Relaxed structures: HfZr3Al2C2

One point defect at a time was put into HfZr3Al2C2: Al vacancy (next to 6 Al and 6 Zr); C interstitial; Al interstitial. The perfect cell has 32 atoms. Its lattice was held, and the atoms relaxed.

HfZr3Al2C2 (P3m1), relaxed in r2SCAN (our DFT code):
{"group": "P3m1", "cell": {"a": 3.305, "c": 14.527}, "sites": [["Al", "1a", 0, 0, 0.2506], ["Al", "1c", "2/3", "1/3", 0.7481], ["C", "1b", "1/3", "2/3", 0.5031], ["C", "1b", "1/3", "2/3", 0.9991], ["Hf", "1a", 0, 0, 0.5868], ["Zr", "1a", 0, 0, 0.9117], ["Zr", "1c", "2/3", "1/3", 0.0863], ["Zr", "1c", "2/3", "1/3", 0.4142]]}

HfZr3Al2C2 (P3m1), relaxed in r2SCAN-L (VASP):
{"group": "P3m1", "cell": {"a": 3.305, "c": 14.453}, "sites": [["Al", "1a", 0, 0, 0.2506], ["Al", "1c", "2/3", "1/3", 0.7484], ["C", "1b", "1/3", "2/3", 0.5032], ["C", "1b", "1/3", "2/3", 0.9991], ["Hf", "1a", 0, 0, 0.5874], ["Zr", "1a", 0, 0, 0.911], ["Zr", "1c", "2/3", "1/3", 0.0871], ["Zr", "1c", "2/3", "1/3", 0.4133]]}

A neutral Al vacancy (next to 6 Al and 6 Zr) in HfZr3Al2C2 (P3m1), 32-atom cell, relaxed in r2SCAN (our DFT code):
{"group": "P3m1", "cell": {"a": 6.61, "c": 14.527}, "sites": [["Al", "1b", "1/3", "2/3", 0.2519], ["Al", "3d", 0.0209, 0.5104, 0.7495], ["Al", "3d", 0.3369, 0.1685, 0.252], ["C", "1c", "2/3", "1/3", 0.4993], ["C", "1c", "2/3", "1/3", 0.9983], ["C", "3d", 0.1662, 0.3324, 0.9993], ["C", "3d", 0.1664, 0.3328, 0.4985], ["Hf", "1a", 0, 0, 0.415], ["Hf", "3d", 0.0004, 0.5002, 0.4144], ["Zr", "1a", 0, 0, 0.0865], ["Zr", "1b", "1/3", "2/3", 0.5861], ["Zr", "1b", "1/3", "2/3", 0.9133], ["Zr", "3d", 0.0004, 0.5002, 0.087], ["Zr", "3d", 0.3368, 0.1684, 0.5871], ["Zr", "3d", 0.3369, 0.1685, 0.9124]]}

A neutral Al vacancy (next to 6 Al and 6 Zr) in HfZr3Al2C2 (P3m1), 32-atom cell, relaxed in PBEsol (our DFT code):
{"group": "P3m1", "cell": {"a": 6.556, "c": 14.459}, "sites": [["Al", "1b", "1/3", "2/3", 0.2517], ["Al", "3d", 0.0196, 0.5098, 0.7495], ["Al", "3d", 0.3364, 0.1682, 0.2517], ["C", "1c", "2/3", "1/3", 0.4994], ["C", "1c", "2/3", "1/3", 0.9986], ["C", "3d", 0.1662, 0.3324, 0.9993], ["C", "3d", 0.1663, 0.3326, 0.4989], ["Hf", "1a", 0, 0, 0.415], ["Hf", "3d", 0.0003, 0.5002, 0.4146], ["Zr", "1a", 0, 0, 0.0863], ["Zr", "1b", "1/3", "2/3", 0.5861], ["Zr", "1b", "1/3", "2/3", 0.9133], ["Zr", "3d", 0.0003, 0.5001, 0.0866], ["Zr", "3d", 0.3363, 0.1681, 0.9124], ["Zr", "3d", 0.3363, 0.1681, 0.5871]]}

A neutral Al vacancy (next to 6 Al and 6 Zr) in HfZr3Al2C2 (P3m1), 32-atom cell, relaxed in r2SCAN-L (VASP):
{"group": "P3m1", "cell": {"a": 6.61, "c": 14.453}, "sites": [["Al", "1b", "1/3", "2/3", 0.2516], ["Al", "3d", 0.0272, 0.5136, 0.7496], ["Al", "3d", 0.3396, 0.1698, 0.2517], ["C", "1c", "2/3", "1/3", 0.4995], ["C", "1c", "2/3", "1/3", 0.9979], ["C", "3d", 0.1661, 0.3322, 0.9997], ["C", "3d", 0.1663, 0.3325, 0.498], ["Hf", "1a", 0, 0, 0.4141], ["Hf", "3d", 0.0001, 0.5, 0.4138], ["Zr", "1a", 0, 0, 0.0876], ["Zr", "1b", "1/3", "2/3", 0.5862], ["Zr", "1b", "1/3", "2/3", 0.9133], ["Zr", "3d", 0.0001, 0.5, 0.0878], ["Zr", "3d", 0.336, 0.168, 0.5882], ["Zr", "3d", 0.3361, 0.168, 0.9114]]}

A neutral C interstitial in HfZr3Al2C2 (P3m1), 32-atom cell, relaxed in r2SCAN (our DFT code):
{"group": "P3m1", "cell": {"a": 6.61, "c": 14.527}, "sites": [["Al", "1b", "1/3", "2/3", 0.7498], ["Al", "1c", "2/3", "1/3", 0.2537], ["Al", "3d", 0.1714, 0.3428, 0.2525], ["Al", "3d", 0.3313, 0.1656, 0.7496], ["C", "1a", 0, 0, 0.0106], ["C", "1a", 0, 0, 0.4959], ["C", "1a", 0, 0, 0.8108], ["C", "3d", 0.5003, 0.0006, 0.497], ["C", "3d", 0.5009, 0.0019, 0.0021], ["Hf", "1b", "1/3", "2/3", 0.4135], ["Hf", "3d", 0.3345, 0.1673, 0.413], ["Zr", "1b", "1/3", "2/3", 0.0866], ["Zr", "1c", "2/3", "1/3", 0.5899], ["Zr", "1c", "2/3", "1/3", 0.9142], ["Zr", "3d", 0.1629, 0.3258, 0.9121], ["Zr", "3d", 0.1672, 0.3344, 0.5854], ["Zr", "3d", 0.3346, 0.1673, 0.0905]]}

A neutral C interstitial in HfZr3Al2C2 (P3m1), 32-atom cell, relaxed in PBEsol (our DFT code):
{"group": "P3m1", "cell": {"a": 6.556, "c": 14.459}, "sites": [["Al", "1b", "1/3", "2/3", 0.7498], ["Al", "1c", "2/3", "1/3", 0.2534], ["Al", "3d", 0.1701, 0.3401, 0.2523], ["Al", "3d", 0.3303, 0.1652, 0.7489], ["C", "1a", 0, 0, 0.0102], ["C", "1a", 0, 0, 0.4963], ["C", "1a", 0, 0, 0.8137], ["C", "3d", 0.5003, 0.0007, 0.4973], ["C", "3d", 0.501, 0.0021, 0.002], ["Hf", "1b", "1/3", "2/3", 0.4133], ["Hf", "3d", 0.3345, 0.1673, 0.4132], ["Zr", "1b", "1/3", "2/3", 0.0867], ["Zr", "1c", "2/3", "1/3", 0.5897], ["Zr", "1c", "2/3", "1/3", 0.9143], ["Zr", "3d", 0.1633, 0.3266, 0.9126], ["Zr", "3d", 0.1671, 0.3342, 0.585], ["Zr", "3d", 0.3346, 0.1673, 0.0902]]}

A neutral C interstitial in HfZr3Al2C2 (P3m1), 32-atom cell, relaxed in r2SCAN-L (VASP):
{"group": "P3m1", "cell": {"a": 6.61, "c": 14.453}, "sites": [["Al", "1b", "1/3", "2/3", 0.7503], ["Al", "1c", "2/3", "1/3", 0.2537], ["Al", "3d", 0.1732, 0.3464, 0.2524], ["Al", "3d", 0.3388, 0.1694, 0.7502], ["C", "1a", 0, 0, 0.0095], ["C", "1a", 0, 0, 0.4964], ["C", "1a", 0, 0, 0.8055], ["C", "3d", 0.5002, 0.0004, 0.4973], ["C", "3d", 0.5008, 0.0016, 0.0019], ["Hf", "1b", "1/3", "2/3", 0.4138], ["Hf", "3d", 0.3341, 0.1671, 0.4128], ["Zr", "1b", "1/3", "2/3", 0.0868], ["Zr", "1c", "2/3", "1/3", 0.5906], ["Zr", "1c", "2/3", "1/3", 0.9136], ["Zr", "3d", 0.163, 0.326, 0.9109], ["Zr", "3d", 0.1672, 0.3343, 0.5872], ["Zr", "3d", 0.3345, 0.1672, 0.0911]]}

A neutral Al interstitial in HfZr3Al2C2 (P3m1), 32-atom cell, relaxed in r2SCAN (our DFT code):
{"group": "P3", "cell": {"a": 6.61, "c": 14.527}, "sites": [["Al", "1a", 0, 0, 0.7519], ["Al", "1b", "1/3", "2/3", 0.752], ["Al", "1c", "2/3", "1/3", 0.2543], ["Al", "3d", 0.1679, 0.8279, 0.2543], ["Al", "3d", 0.4273, 0.3261, 0.752], ["C", "1a", 0, 0, 0.0042], ["C", "1a", 0, 0, 0.4984], ["C", "3d", 0.0006, 0.5026, 0.4974], ["C", "3d", 0.0009, 0.5029, 0.0054], ["Hf", "1b", "1/3", "2/3", 0.4165], ["Hf", "3d", 0.3312, 0.165, 0.4148], ["Zr", "1b", "1/3", "2/3", 0.09], ["Zr", "1c", "2/3", "1/3", 0.5822], ["Zr", "1c", "2/3", "1/3", 0.9221], ["Zr", "3d", 0.1609, 0.3332, 0.5907], ["Zr", "3d", 0.161, 0.3332, 0.9137], ["Zr", "3d", 0.3313, 0.1651, 0.0916]]}

A neutral Al interstitial in HfZr3Al2C2 (P3m1), 32-atom cell, relaxed in PBEsol (our DFT code):
{"group": "P3", "cell": {"a": 6.556, "c": 14.459}, "sites": [["Al", "1a", 0, 0, 0.7519], ["Al", "1b", "1/3", "2/3", 0.752], ["Al", "1c", "2/3", "1/3", 0.254], ["Al", "3d", 0.1659, 0.8285, 0.2541], ["Al", "3d", 0.4281, 0.3272, 0.752], ["C", "1a", 0, 0, 0.0037], ["C", "1a", 0, 0, 0.4993], ["C", "3d", 0.001, 0.503, 0.4979], ["C", "3d", 0.0012, 0.5032, 0.0052], ["Hf", "1b", "1/3", "2/3", 0.4161], ["Hf", "3d", 0.3312, 0.1648, 0.415], ["Zr", "1b", "1/3", "2/3", 0.0901], ["Zr", "1c", "2/3", "1/3", 0.5822], ["Zr", "1c", "2/3", "1/3", 0.9223], ["Zr", "3d", 0.1613, 0.3334, 0.5902], ["Zr", "3d", 0.1613, 0.3334, 0.9143], ["Zr", "3d", 0.3313, 0.1648, 0.0912]]}

A neutral Al interstitial in HfZr3Al2C2 (P3m1), 32-atom cell, relaxed in r2SCAN-L (VASP):
{"group": "P3", "cell": {"a": 6.61, "c": 14.453}, "sites": [["Al", "1a", 0, 0, 0.7517], ["Al", "1b", "1/3", "2/3", 0.7519], ["Al", "1c", "2/3", "1/3", 0.2543], ["Al", "3d", 0.169, 0.8265, 0.2544], ["Al", "3d", 0.4267, 0.3258, 0.7518], ["C", "1a", 0, 0, 0.0048], ["C", "1a", 0, 0, 0.4978], ["C", "3d", 0.0005, 0.5026, 0.4969], ["C", "3d", 0.0008, 0.5029, 0.0058], ["Hf", "1b", "1/3", "2/3", 0.4159], ["Hf", "3d", 0.3313, 0.165, 0.4139], ["Zr", "1b", "1/3", "2/3", 0.0908], ["Zr", "1c", "2/3", "1/3", 0.5826], ["Zr", "1c", "2/3", "1/3", 0.9218], ["Zr", "3d", 0.1609, 0.3331, 0.5911], ["Zr", "3d", 0.1611, 0.3331, 0.9134], ["Zr", "3d", 0.3314, 0.1651, 0.0928]]}
